Relaxed structures: Li2SrSiO4

Hydrostatic pressure was applied to Li2SrSiO4. The atoms and the lattice relaxed at each pressure.

Li2SrSiO4 (P3121), at 5 GPa, relaxed in PBEsol (VASP):
{"group": "P3_121", "cell": {"a": 4.927, "c": 12.256}, "sites": [["Li", "6c", 0.0729, 0.4083, 0.9212], ["O", "6c", 0.0339, 0.4912, 0.5586], ["O", "6c", 0.0722, 0.7602, 0.9971], ["Si", "3a", 0, 0.2803, "2/3"], ["Sr", "3b", 0, 0.4161, "1/6"]]}

Li2SrSiO4 (P3121), at 10 GPa, relaxed in PBEsol (VASP):
{"group": "P3_121", "cell": {"a": 4.859, "c": 12.118}, "sites": [["Li", "6c", 0.0734, 0.4082, 0.9213], ["O", "6c", 0.0331, 0.4935, 0.5578], ["O", "6c", 0.0747, 0.7601, 0.9977], ["Si", "3a", 0, 0.2811, "2/3"], ["Sr", "3b", 0, 0.4145, "1/6"]]}

Li2SrSiO4 (P3121), at 15 GPa, relaxed in PBEsol (VASP):
{"group": "P3_121", "cell": {"a": 4.801, "c": 12.0}, "sites": [["Li", "6c", 0.074, 0.4083, 0.9214], ["O", "6c", 0.0325, 0.495, 0.5572], ["O", "6c", 0.0772, 0.7603, 0.9981], ["Si", "3a", 0, 0.2815, "2/3"], ["Sr", "3b", 0, 0.4133, "1/6"]]}
